Relaxed structures: SnO2

Biaxial strain was applied to SnO2 in the (110) plane. Positive strain is tensile. The atoms and the rest of the lattice relaxed, so that the only stress is the imposed one.

SnO2 (P42/mnm), -2% biaxial strain in the (110) plane, relaxed in r2SCAN (our DFT code):
{"group": "Cmmm", "cell": {"a": 6.597, "b": 6.785, "c": 3.137}, "sites": [["O", "4h", 0.1947, 0, 0.5], ["O", "4i", 0, 0.3045, 0], ["Sn", "2a", 0, 0, 0], ["Sn", "2c", 0, 0.5, 0.5]]}

SnO2 (P42/mnm), -2% biaxial strain in the (110) plane, relaxed in PBEsol (GPAW):
{"group": "Cmmm", "cell": {"a": 6.599, "b": 6.787, "c": 3.142}, "sites": [["O", "4h", 0.1944, 0, 0.5], ["O", "4i", 0, 0.3048, 0], ["Sn", "2a", 0, 0, 0], ["Sn", "2c", 0, 0.5, 0.5]]}

SnO2 (P42/mnm), -2% biaxial strain in the (110) plane, relaxed in AM05 (VASP):
{"group": "Cmmm", "cell": {"a": 6.629, "b": 6.819, "c": 3.147}, "sites": [["O", "4h", 0.1943, 0, 0.5], ["O", "4i", 0, 0.3049, 0], ["Sn", "2a", 0, 0, 0], ["Sn", "2c", 0, 0.5, 0.5]]}

SnO2 (P42/mnm), -2% biaxial strain in the (110) plane, relaxed in r2SCAN+SOC (our DFT code):
{"group": "Cmmm", "cell": {"a": 6.597, "b": 6.785, "c": 3.136}, "sites": [["O", "4h", 0.1947, 0, 0.5], ["O", "4i", 0, 0.3045, 0], ["Sn", "2a", 0, 0, 0], ["Sn", "2c", 0, 0.5, 0.5]]}

SnO2 (P42/mnm), -2% biaxial strain in the (110) plane, relaxed in LDA (CP2K):
{"group": "Cmmm", "cell": {"a": 6.51, "b": 6.689, "c": 3.124}, "sites": [["O", "4h", 0.1938, 0, 0.5], ["O", "4i", 0, 0.3055, 0], ["Sn", "2a", 0, 0, 0], ["Sn", "2c", 0, 0.5, 0.5]]}

SnO2 (P42/mnm), -1% biaxial strain in the (110) plane, relaxed in r2SCAN (our DFT code):
{"group": "Cmmm", "cell": {"a": 6.664, "b": 6.758, "c": 3.169}, "sites": [["O", "4h", 0.1944, 0, 0.5], ["O", "4i", 0, 0.3052, 0], ["Sn", "2a", 0, 0, 0], ["Sn", "2c", 0, 0.5, 0.5]]}

SnO2 (P42/mnm), -1% biaxial strain in the (110) plane, relaxed in PBEsol (GPAW):
{"group": "Cmmm", "cell": {"a": 6.667, "b": 6.76, "c": 3.174}, "sites": [["O", "4h", 0.1941, 0, 0.5], ["O", "4i", 0, 0.3055, 0], ["Sn", "2a", 0, 0, 0], ["Sn", "2c", 0, 0.5, 0.5]]}

SnO2 (P42/mnm), -1% biaxial strain in the (110) plane, relaxed in AM05 (VASP):
{"group": "Cmmm", "cell": {"a": 6.697, "b": 6.791, "c": 3.179}, "sites": [["O", "4h", 0.194, 0, 0.5], ["O", "4i", 0, 0.3056, 0], ["Sn", "2a", 0, 0, 0], ["Sn", "2c", 0, 0.5, 0.5]]}

SnO2 (P42/mnm), -1% biaxial strain in the (110) plane, relaxed in r2SCAN+SOC (our DFT code):
{"group": "Cmmm", "cell": {"a": 6.664, "b": 6.758, "c": 3.168}, "sites": [["O", "4h", 0.1944, 0, 0.5], ["O", "4i", 0, 0.3052, 0], ["Sn", "2a", 0, 0, 0], ["Sn", "2c", 0, 0.5, 0.5]]}

SnO2 (P42/mnm), -1% biaxial strain in the (110) plane, relaxed in LDA (CP2K):
{"group": "Cmmm", "cell": {"a": 6.576, "b": 6.666, "c": 3.156}, "sites": [["O", "4h", 0.1935, 0, 0.5], ["O", "4i", 0, 0.3061, 0], ["Sn", "2a", 0, 0, 0], ["Sn", "2c", 0, 0.5, 0.5]]}

SnO2 (P42/mnm), +1% biaxial strain in the (110) plane, relaxed in r2SCAN (our DFT code):
{"group": "Cmmm", "cell": {"a": 6.706, "b": 6.799, "c": 3.233}, "sites": [["O", "4g", 0.1934, 0.5, 0], ["O", "4j", 0, 0.1938, 0.5], ["Sn", "2a", 0, 0, 0], ["Sn", "2c", 0, 0.5, 0.5]]}

SnO2 (P42/mnm), +1% biaxial strain in the (110) plane, relaxed in PBEsol (GPAW):
{"group": "Cmmm", "cell": {"a": 6.709, "b": 6.801, "c": 3.238}, "sites": [["O", "4g", 0.1931, 0.5, 0], ["O", "4j", 0, 0.1934, 0.5], ["Sn", "2a", 0, 0, 0], ["Sn", "2c", 0, 0.5, 0.5]]}

SnO2 (P42/mnm), +1% biaxial strain in the (110) plane, relaxed in AM05 (VASP):
{"group": "Cmmm", "cell": {"a": 6.738, "b": 6.832, "c": 3.243}, "sites": [["O", "4g", 0.1929, 0.5, 0], ["O", "4j", 0, 0.1933, 0.5], ["Sn", "2a", 0, 0, 0], ["Sn", "2c", 0, 0.5, 0.5]]}

SnO2 (P42/mnm), +1% biaxial strain in the (110) plane, relaxed in r2SCAN+SOC (our DFT code):
{"group": "Cmmm", "cell": {"a": 6.706, "b": 6.798, "c": 3.232}, "sites": [["O", "4g", 0.1934, 0.5, 0], ["O", "4j", 0, 0.1938, 0.5], ["Sn", "2a", 0, 0, 0], ["Sn", "2c", 0, 0.5, 0.5]]}

SnO2 (P42/mnm), +1% biaxial strain in the (110) plane, relaxed in LDA (CP2K):
{"group": "Cmmm", "cell": {"a": 6.621, "b": 6.709, "c": 3.22}, "sites": [["O", "4g", 0.1927, 0.5, 0], ["O", "4j", 0, 0.1929, 0.5], ["Sn", "2a", 0, 0, 0], ["Sn", "2c", 0, 0.5, 0.5]]}

SnO2 (P42/mnm), +2% biaxial strain in the (110) plane, relaxed in r2SCAN (our DFT code):
{"group": "Cmmm", "cell": {"a": 6.681, "b": 6.866, "c": 3.265}, "sites": [["O", "4g", 0.1928, 0.5, 0], ["O", "4j", 0, 0.1934, 0.5], ["Sn", "2a", 0, 0, 0], ["Sn", "2c", 0, 0.5, 0.5]]}

SnO2 (P42/mnm), +2% biaxial strain in the (110) plane, relaxed in PBEsol (GPAW):
{"group": "Cmmm", "cell": {"a": 6.684, "b": 6.869, "c": 3.27}, "sites": [["O", "4g", 0.1924, 0.5, 0], ["O", "4j", 0, 0.1931, 0.5], ["Sn", "2a", 0, 0, 0], ["Sn", "2c", 0, 0.5, 0.5]]}

SnO2 (P42/mnm), +2% biaxial strain in the (110) plane, relaxed in AM05 (VASP):
{"group": "Cmmm", "cell": {"a": 6.713, "b": 6.9, "c": 3.275}, "sites": [["O", "4g", 0.1923, 0.5, 0], ["O", "4j", 0, 0.1929, 0.5], ["Sn", "2a", 0, 0, 0], ["Sn", "2c", 0, 0.5, 0.5]]}

SnO2 (P42/mnm), +2% biaxial strain in the (110) plane, relaxed in r2SCAN+SOC (our DFT code):
{"group": "Cmmm", "cell": {"a": 6.681, "b": 6.866, "c": 3.264}, "sites": [["O", "4g", 0.1928, 0.5, 0], ["O", "4j", 0, 0.1934, 0.5], ["Sn", "2a", 0, 0, 0], ["Sn", "2c", 0, 0.5, 0.5]]}

SnO2 (P42/mnm), +2% biaxial strain in the (110) plane, relaxed in LDA (CP2K):
{"group": "Cmmm", "cell": {"a": 6.599, "b": 6.776, "c": 3.252}, "sites": [["O", "4g", 0.1921, 0.5, 0], ["O", "4j", 0, 0.1926, 0.5], ["Sn", "2a", 0, 0, 0], ["Sn", "2c", 0, 0.5, 0.5]]}

SnO2 (P42/mnm), +2% biaxial strain in the (110) plane, other dimensions held, relaxed in r2SCAN (our DFT code):
{"group": "Cmmm", "cell": {"a": 6.732, "b": 6.866, "c": 3.265}, "sites": [["O", "4g", 0.1928, 0.5, 0], ["O", "4j", 0, 0.1932, 0.5], ["Sn", "2a", 0, 0, 0], ["Sn", "2c", 0, 0.5, 0.5]]}

SnO2 (P42/mnm), +2% biaxial strain in the (110) plane, other dimensions held, relaxed in PBEsol (GPAW):
{"group": "Cmmm", "cell": {"a": 6.734, "b": 6.869, "c": 3.27}, "sites": [["O", "4g", 0.1924, 0.5, 0], ["O", "4j", 0, 0.1928, 0.5], ["Sn", "2a", 0, 0, 0], ["Sn", "2c", 0, 0.5, 0.5]]}

SnO2 (P42/mnm), +2% biaxial strain in the (110) plane, other dimensions held, relaxed in AM05 (VASP):
{"group": "Cmmm", "cell": {"a": 6.764, "b": 6.9, "c": 3.275}, "sites": [["O", "4g", 0.1923, 0.5, 0], ["O", "4j", 0, 0.1926, 0.5], ["Sn", "2a", 0, 0, 0], ["Sn", "2c", 0, 0.5, 0.5]]}

SnO2 (P42/mnm), +2% biaxial strain in the (110) plane, other dimensions held, relaxed in r2SCAN+SOC (our DFT code):
{"group": "Cmmm", "cell": {"a": 6.731, "b": 6.866, "c": 3.264}, "sites": [["O", "4g", 0.1928, 0.5, 0], ["O", "4j", 0, 0.1932, 0.5], ["Sn", "2a", 0, 0, 0], ["Sn", "2c", 0, 0.5, 0.5]]}

SnO2 (P42/mnm), +2% biaxial strain in the (110) plane, other dimensions held, relaxed in LDA (CP2K):
{"group": "Cmmm", "cell": {"a": 6.643, "b": 6.776, "c": 3.252}, "sites": [["O", "4g", 0.1921, 0.5, 0], ["O", "4j", 0, 0.1925, 0.5], ["Sn", "2a", 0, 0, 0], ["Sn", "2c", 0, 0.5, 0.5]]}
